Relaxed structures: Zr4TiC5

One point defect at a time was put into Zr4TiC5: C vacancy (next to 2 Ti and 4 Zr); C vacancy (next to 1 Ti and 5 Zr); Zr vacancy (site 1 of 2). The perfect cell has 30 atoms. Its lattice was held, and the atoms relaxed.

Zr4TiC5 (C2/m), relaxed in PBEsol (VASP):
{"group": "C2/m", "cell": {"a": 10.788, "b": 3.261, "c": 7.971, "beta": 119.44}, "sites": [["C", "2a", 0, 0, 0], ["C", "4i", 0.0954, 0.5, 0.4045], ["C", "4i", 0.1959, 0, 0.7919], ["Ti", "2c", 0, 0, 0.5], ["Zr", "4i", 0.0999, 0.5, 0.8973], ["Zr", "4i", 0.2006, 0, 0.3033]]}

A neutral C vacancy (next to 2 Ti and 4 Zr) in Zr4TiC5 (C2/m), 30-atom cell, relaxed in PBEsol (VASP):
29
Lattice="5.394 -4.8913 0.0022 5.394 4.8913 0.0022 -3.9201 0 6.9401" pbc="T T T"
C 0.024 0 0.051
Zr 3.915 -3.267 0.706
Zr 3.91 0 0.724
Zr 3.915 3.267 0.706
C 7.827 0 1.385
C 2.468 -1.63 1.485
C 2.468 1.63 1.485
Zr 6.39 -1.636 2.113
Zr 0.953 0 2.052
Zr 6.39 1.636 2.113
C 4.826 -3.249 2.813
C 4.806 0 2.831
C 4.826 3.249 2.813
Ti 3.508 -1.748 3.412
Ti 3.508 1.748 3.412
Ti -1.947 0 3.496
C 2.031 -3.252 4.135
C 2.031 3.252 4.135
Zr 5.872 0 4.823
Zr 0.449 -1.678 4.875
Zr 0.449 1.678 4.875
C 4.414 -1.648 5.495
C -0.983 0 5.476
C 4.414 1.648 5.495
Zr 2.935 -3.253 6.222
Zr 2.935 3.253 6.222
Zr 2.967 0 6.302
C 1.472 -1.627 6.92
C 1.472 1.627 6.92

A neutral C vacancy (next to 1 Ti and 5 Zr) in Zr4TiC5 (C2/m), 30-atom cell, relaxed in PBEsol (VASP):
29
Lattice="5.394 -4.8913 0.0022 5.394 4.8913 0.0022 -3.9201 0 6.9401" pbc="T T T"
C 5.376 -1.613 0.009
C 5.374 1.63 0.022
C 5.376 4.873 0.009
Zr 3.924 -3.261 0.733
Zr 3.945 -0.037 0.672
Zr 3.945 3.298 0.672
C 2.462 -1.613 1.448
C 7.856 -0.017 1.45
Zr 6.321 -1.592 2.137
Zr 0.927 -0.039 2.135
Zr 6.348 1.63 2.098
C 4.862 -3.261 2.788
C 4.853 -0.02 2.802
C 4.852 3.281 2.802
Ti 3.415 -1.6 3.451
Ti 3.415 4.861 3.451
Ti 3.49 1.63 3.621
C 2.04 -3.261 4.148
C 2.047 0.013 4.111
C 2.047 3.248 4.111
Zr 0.5 -1.627 4.838
Zr 5.894 -0.004 4.84
Zr 0.505 1.63 4.835
C 4.405 -1.634 5.519
C -0.989 0.004 5.517
C 4.386 1.63 5.47
Zr 2.926 -3.261 6.123
Zr 2.967 -0.013 6.251
Zr 2.967 3.274 6.251

A neutral Zr vacancy (site 1 of 2) in Zr4TiC5 (C2/m), 30-atom cell, relaxed in PBEsol (VASP):
29
Lattice="5.394 -4.8913 0.0022 5.394 4.8913 0.0022 -3.9201 0 6.9401" pbc="T T T"
C 5.328 -1.697 0.049
C 5.328 1.697 0.049
Zr 3.873 -3.284 0.708
Zr 3.935 0 0.692
Zr 3.873 3.284 0.708
C 2.44 -1.646 1.414
C 2.44 1.646 1.414
C 7.911 0 1.607
Zr 6.362 -1.626 2.088
Zr 0.978 0 2.077
Zr 6.362 1.626 2.088
C 4.848 -3.26 2.81
C 4.837 0 2.808
C 4.848 3.26 2.81
Ti 3.45 -1.631 3.499
Ti -1.953 0 3.491
Ti 3.45 1.631 3.499
C 2.03 0 4.049
C 2.047 -3.24 4.147
C 2.047 3.24 4.147
Zr 0.547 -1.607 4.844
Zr 5.843 0 4.85
Zr 0.547 1.607 4.844
C 4.44 -1.684 5.439
C 4.44 1.684 5.439
C -0.964 0 5.517
Zr 2.953 -3.228 6.225
Zr 2.953 3.228 6.225
C 6.836 0 6.929
